Relaxed structures: Cd2Sn2BiAs3

In Cd2Sn2BiAs3, every Sn atom was replaced by Si, Ge or Pb. Each began in the structure of Cd2Sn2BiAs3, and the atoms and the lattice relaxed within its symmetry.

Cd2Sn2BiAs3 (C2), relaxed in r2SCAN:
{"group": "C2", "cell": {"a": 13.82, "b": 6.238, "c": 6.343, "beta": 116.71}, "sites": [["As", "2a", 0, 0.2566, 0], ["As", "4c", 0.2479, 0.2459, 0.7586], ["Bi", "2b", 0, 0.7756, 0.5], ["Cd", "4c", 0.1378, 0.0224, 0.3579], ["Sn", "4c", 0.1268, 0.494, 0.8842]]}

Cd2Sn2BiAs3 (C2), relaxed in r2SCAN+rVV10:
{"group": "C2", "cell": {"a": 13.748, "b": 6.199, "c": 6.316, "beta": 116.79}, "sites": [["As", "2a", 0, 0.2568, 0], ["As", "4c", 0.2473, 0.2441, 0.7581], ["Bi", "2b", 0, 0.7793, 0.5], ["Cd", "4c", 0.1386, 0.0219, 0.3562], ["Sn", "4c", 0.1263, 0.4944, 0.8825]]}

Cd2Si2BiAs3 (C2), relaxed in PBEsol:
{"group": "C2", "cell": {"a": 12.69, "b": 5.973, "c": 6.106, "beta": 117.34}, "sites": [["As", "2a", 0, 0.2889, 0], ["As", "4c", 0.2473, 0.2448, 0.788], ["Bi", "2b", 0, 0.7402, 0.5], ["Cd", "4c", 0.1377, 0.0264, 0.3594], ["Si", "4c", 0.1294, 0.4927, 0.8903]]}

Cd2Si2BiAs3 (C2), relaxed in r2SCAN+rVV10:
{"group": "C2", "cell": {"a": 12.644, "b": 5.993, "c": 6.127, "beta": 117.54}, "sites": [["As", "2a", 0, 0.291, 0], ["As", "4c", 0.2475, 0.2454, 0.7909], ["Bi", "2b", 0, 0.7374, 0.5], ["Cd", "4c", 0.1375, 0.0263, 0.3606], ["Si", "4c", 0.1296, 0.4926, 0.8909]]}

Cd2Si2BiAs3 (C2), relaxed in HSE06:
{"group": "C2", "cell": {"a": 12.708, "b": 6.018, "c": 6.144, "beta": 117.43}, "sites": [["As", "2a", 0, 0.2921, 0], ["As", "4c", 0.2479, 0.2463, 0.7917], ["Bi", "2b", 0, 0.734, 0.5], ["Cd", "4c", 0.1363, 0.0261, 0.3609], ["Si", "4c", 0.1298, 0.493, 0.8912]]}

Cd2Ge2BiAs3 (C2), relaxed in PBEsol:
{"group": "C2", "cell": {"a": 13.052, "b": 6.024, "c": 6.166, "beta": 117.07}, "sites": [["As", "2a", 0, 0.2768, 0], ["As", "4c", 0.247, 0.2444, 0.7777], ["Bi", "2b", 0, 0.7538, 0.5], ["Cd", "4c", 0.1387, 0.0251, 0.3583], ["Ge", "4c", 0.1277, 0.4937, 0.8871]]}

Cd2Ge2BiAs3 (C2), relaxed in r2SCAN+rVV10:
{"group": "C2", "cell": {"a": 13.003, "b": 6.04, "c": 6.182, "beta": 117.28}, "sites": [["As", "2a", 0, 0.2796, 0], ["As", "4c", 0.247, 0.2444, 0.7805], ["Bi", "2b", 0, 0.7516, 0.5], ["Cd", "4c", 0.1387, 0.0249, 0.3586], ["Ge", "4c", 0.1278, 0.4935, 0.8872]]}

Cd2Ge2BiAs3 (C2), relaxed in HSE06:
{"group": "C2", "cell": {"a": 13.075, "b": 6.076, "c": 6.204, "beta": 117.15}, "sites": [["As", "2a", 0, 0.2804, 0], ["As", "4c", 0.2477, 0.2461, 0.7814], ["Bi", "2b", 0, 0.747, 0.5], ["Cd", "4c", 0.1373, 0.025, 0.3598], ["Ge", "4c", 0.1283, 0.4937, 0.8882]]}

Cd2Pb2BiAs3 (C2), relaxed in PBEsol:
{"group": "C2", "cell": {"a": 14.13, "b": 6.231, "c": 6.385, "beta": 116.58}, "sites": [["As", "2a", 0, 0.2413, 0], ["As", "4c", 0.2464, 0.24, 0.7446], ["Bi", "2b", 0, 0.8034, 0.5], ["Cd", "4c", 0.1405, 0.0199, 0.3515], ["Pb", "4c", 0.1241, 0.4963, 0.876]]}

Cd2Pb2BiAs3 (C2), relaxed in r2SCAN+rVV10:
{"group": "C2", "cell": {"a": 14.123, "b": 6.24, "c": 6.394, "beta": 116.63}, "sites": [["As", "2a", 0, 0.2444, 0], ["As", "4c", 0.2465, 0.2394, 0.7471], ["Bi", "2b", 0, 0.8015, 0.5], ["Cd", "4c", 0.1406, 0.0199, 0.3512], ["Pb", "4c", 0.1239, 0.4962, 0.8751]]}

Cd2Pb2BiAs3 (C2), relaxed in HSE06:
{"group": "C2", "cell": {"a": 14.172, "b": 6.299, "c": 6.42, "beta": 116.56}, "sites": [["As", "2a", 0, 0.2456, 0], ["As", "4c", 0.2478, 0.2443, 0.7498], ["Bi", "2b", 0, 0.79, 0.5], ["Cd", "4c", 0.139, 0.0213, 0.3562], ["Pb", "4c", 0.125, 0.4951, 0.8795]]}

Cd2Pb2BiAs3 (C2), held on the lattice of Cd2Sn2BiAs3, relaxed in r2SCAN:
{"group": "C2", "cell": {"a": 13.82, "b": 6.238, "c": 6.344, "beta": 116.72}, "sites": [["As", "2a", 0, 0.2491, 0], ["As", "4c", 0.2449, 0.2328, 0.7456], ["Bi", "2b", 0, 0.8082, 0.5], ["Cd", "4c", 0.1416, 0.0187, 0.3437], ["Pb", "4c", 0.1235, 0.4983, 0.8698]]}

Cd2Pb2BiAs3 (C2), held on the lattice of Cd2Sn2BiAs3, relaxed in PBEsol:
{"group": "C2", "cell": {"a": 13.772, "b": 6.187, "c": 6.305, "beta": 116.7}, "sites": [["As", "2a", 0, 0.2557, 0], ["As", "4c", 0.2406, 0.2202, 0.7396], ["Bi", "2b", 0, 0.8289, 0.5], ["Cd", "4c", 0.1424, 0.0125, 0.3269], ["Pb", "4c", 0.1229, 0.5035, 0.8606]]}

Cd2Pb2BiAs3 (C2), held on the lattice of Cd2Sn2BiAs3, relaxed in r2SCAN+rVV10:
{"group": "C2", "cell": {"a": 13.758, "b": 6.195, "c": 6.317, "beta": 116.8}, "sites": [["As", "2a", 0, 0.2558, 0], ["As", "4c", 0.2424, 0.2241, 0.7434], ["Bi", "2b", 0, 0.8204, 0.5], ["Cd", "4c", 0.1422, 0.0149, 0.3325], ["Pb", "4c", 0.123, 0.5013, 0.8627]]}

Cd2Pb2BiAs3 (C2), held on the lattice of Cd2Sn2BiAs3, relaxed in HSE06:
{"group": "C2", "cell": {"a": 13.809, "b": 6.242, "c": 6.346, "beta": 116.74}, "sites": [["As", "2a", 0, 0.249, 0], ["As", "4c", 0.246, 0.2372, 0.7488], ["Bi", "2b", 0, 0.7998, 0.5], ["Cd", "4c", 0.1407, 0.0198, 0.3489], ["Pb", "4c", 0.1239, 0.4972, 0.8731]]}
